Relaxed structures: HfTeHI

Sheets with different numbers of (0001) layers were taken from layered HfTeHI, stacked as in the bulk. Indices refer to the conventional cell of the ordered crystal (R3m). Each sheet stands free in vacuum, and its atoms and in-plane lattice relaxed.

HfTeHI (R3m), relaxed in LDA (GPAW):
{"group": "R3m", "cell": {"a": 3.671, "c": 21.649}, "sites": [["H", "3a", 0, 0, 0.6644], ["Hf", "3a", 0, 0, 0.9996], ["I", "3a", 0, 0, 0.2391], ["Te", "3a", 0, 0, 0.4204]]}

A sheet of HfTeHI (R3m), 1 layer, relaxed in r2SCAN+D3(BJ) (our DFT code):
4
Lattice="3.7477 0 0 -1.8738 3.2456 0 0 0 17.0435" pbc="T T F"
Te 1.874 1.082 6.528
Hf 0 0 8.421
H 0 2.164 8.514
I 1.874 1.082 10.52

A sheet of HfTeHI (R3m), 1 layer, relaxed in rVV10 (our DFT code):
4
Lattice="3.787 0 0 -1.8935 3.2796 0 0 0 17.0435" pbc="T T F"
Te 1.894 1.093 6.493
Hf 0 0 8.42
H 0 2.186 8.514
I 1.894 1.093 10.556

A sheet of HfTeHI (R3m), 1 layer, relaxed in LDA (GPAW):
4
Lattice="3.6665 0 0 -1.8332 3.1752 0 0 0 17.0435" pbc="T T F"
Te 1.833 1.058 6.55
Hf 0 0 8.44
H 0 2.117 8.501
I 1.833 1.058 10.492

A sheet of HfTeHI (R3m), 2 layers, relaxed in r2SCAN+D3(BJ) (our DFT code):
8
Lattice="3.745 0 0 -1.8725 3.2433 0 0 0 24.5236" pbc="T T F"
Te 1.872 1.081 6.502
Hf 0 0 8.396
H 0 2.162 8.489
I 1.872 1.081 10.492
Te 0 2.162 14.034
Hf 1.872 1.081 15.928
H 0 0 16.019
I 0 2.162 18.025

A sheet of HfTeHI (R3m), 2 layers, relaxed in rVV10 (our DFT code):
8
Lattice="3.7879 0 0 -1.894 3.2804 0 0 0 24.5236" pbc="T T F"
Te 1.894 1.093 6.464
Hf 0 0 8.391
H 0 2.187 8.485
I 1.894 1.093 10.526
Te 0 2.187 14.002
Hf 1.894 1.093 15.931
H 0 0 16.022
I 0 2.187 18.064

A sheet of HfTeHI (R3m), 2 layers, relaxed in LDA (GPAW):
8
Lattice="3.6678 0 0 -1.8339 3.1764 0 0 0 24.5236" pbc="T T F"
Te 1.834 1.059 6.631
Hf 0 0 8.521
H 0 2.118 8.581
I 1.834 1.059 10.574
Te 0 2.118 13.948
Hf 1.834 1.059 15.841
H 0 0 15.9
I 0 2.118 17.89

A sheet of HfTeHI (R3m), 3 layers, relaxed in r2SCAN+D3(BJ) (our DFT code):
12
Lattice="3.7441 0 0 -1.8721 3.2425 0 0 0 32.0037" pbc="T T F"
Te 1.872 1.081 6.466
Hf 0 0 8.36
H 0 2.162 8.45
I 1.872 1.081 10.454
Te 0 2.162 14.01
Hf 1.872 1.081 15.904
H 0 0 15.993
I 0 2.162 17.996
Te 0 0 21.552
Hf 0 2.162 23.446
H 1.872 1.081 23.536
I 0 0 25.544

A sheet of HfTeHI (R3m), 3 layers, relaxed in rVV10 (our DFT code):
12
Lattice="3.7883 0 0 -1.8941 3.2807 0 0 0 32.0037" pbc="T T F"
Te 1.894 1.094 6.436
Hf 0 0 8.363
H 0 2.187 8.454
I 1.894 1.094 10.495
Te 0 2.187 13.974
Hf 1.894 1.094 15.903
H 0 0 15.992
I 0 2.187 18.033
Te 0 0 21.512
Hf 0 2.187 23.441
H 1.894 1.094 23.532
I 0 0 25.575

A sheet of HfTeHI (R3m), 3 layers, relaxed in LDA (GPAW):
12
Lattice="3.668 0 0 -1.834 3.1766 0 0 0 32.0037" pbc="T T F"
Te 1.834 1.059 6.714
Hf 0 0 8.604
H 0 2.118 8.657
I 1.834 1.059 10.652
Te 0 2.118 14.028
Hf 1.834 1.059 15.922
H 0 0 15.975
I 0 2.118 17.968
Te 0 0 21.35
Hf 0 2.118 23.243
H 1.834 1.059 23.301
I 0 0 25.295
